Relaxed structures: Al2B3N5

In Al2B3N5, every B atom was replaced by Ga or In. Each began in the structure of Al2B3N5, and the atoms and the lattice relaxed within its symmetry.

Al2B3N5 (Imm2), relaxed in LDA (GPAW):
{"group": "Imm2", "cell": {"a": 2.73, "b": 13.609, "c": 3.984}, "sites": [["Al", "4d", 0, 0.3938, 0.9963], ["B", "2a", 0, 0, 0.99], ["B", "4d", 0, 0.2016, 0.0139], ["N", "2b", 0, 0.5, 0.2764], ["N", "4d", 0, 0.0996, 0.1944], ["N", "4d", 0, 0.2859, 0.2873]]}

Al2In3N5 (Imm2), relaxed in LDA (GPAW):
{"group": "Imm2", "cell": {"a": 3.3, "b": 16.586, "c": 4.707}, "sites": [["Al", "4d", 0, 0.4033, 0.9999], ["In", "2a", 0, 0, 0.9986], ["In", "4d", 0, 0.1984, 0.0033], ["N", "2b", 0, 0.5, 0.2141], ["N", "4d", 0, 0.0991, 0.2902], ["N", "4d", 0, 0.3102, 0.2252]]}
